Relaxed structures: Ba2BiTaO6

A uniaxial stress strained Ba2BiTaO6 along [001]. Positive strain is tensile. The atoms and the rest of the lattice relaxed, so that the only stress is the imposed one.

Ba2BiTaO6 (Fm-3m), -1.5% uniaxial strain along [001], relaxed in PBE (VASP):
{"group": "I4/mmm", "cell": {"a": 6.153, "c": 8.544}, "sites": [["Ba", "4d", 0, 0.5, 0.25], ["Bi", "2a", 0, 0, 0], ["O", "4e", 0, 0, 0.2681], ["O", "8h", 0.2306, 0.2306, 0.5], ["Ta", "2b", 0, 0, 0.5]]}

Ba2BiTaO6 (Fm-3m), -0.75% uniaxial strain along [001], relaxed in PBE (VASP):
{"group": "I4/mmm", "cell": {"a": 6.143, "c": 8.609}, "sites": [["Ba", "4d", 0, 0.5, 0.25], ["Bi", "2a", 0, 0, 0], ["O", "4e", 0, 0, 0.2686], ["O", "8h", 0.2307, 0.2307, 0.5], ["Ta", "2b", 0, 0, 0.5]]}

Ba2BiTaO6 (Fm-3m), +0.75% uniaxial strain along [001], relaxed in PBE (VASP):
{"group": "I4/mmm", "cell": {"a": 6.124, "c": 8.74}, "sites": [["Ba", "4d", 0, 0.5, 0.25], ["Bi", "2a", 0, 0, 0], ["O", "4e", 0, 0, 0.2697], ["O", "8h", 0.231, 0.231, 0.5], ["Ta", "2b", 0, 0, 0.5]]}

Ba2BiTaO6 (Fm-3m), +1.5% uniaxial strain along [001], relaxed in PBE (VASP):
{"group": "I4/mmm", "cell": {"a": 6.115, "c": 8.805}, "sites": [["Ba", "4d", 0, 0.5, 0.25], ["Bi", "2a", 0, 0, 0], ["O", "4e", 0, 0, 0.2703], ["O", "8h", 0.2311, 0.2311, 0.5], ["Ta", "2b", 0, 0, 0.5]]}

Ba2BiTaO6 (Fm-3m), +1.5% uniaxial strain along [001], other dimensions held, relaxed in PBE (VASP):
{"group": "I4/mmm", "cell": {"a": 6.134, "c": 8.805}, "sites": [["Ba", "4d", 0, 0.5, 0.25], ["Bi", "2a", 0, 0, 0], ["O", "4e", 0, 0, 0.2703], ["O", "8h", 0.2309, 0.2309, 0.5], ["Ta", "2b", 0, 0, 0.5]]}
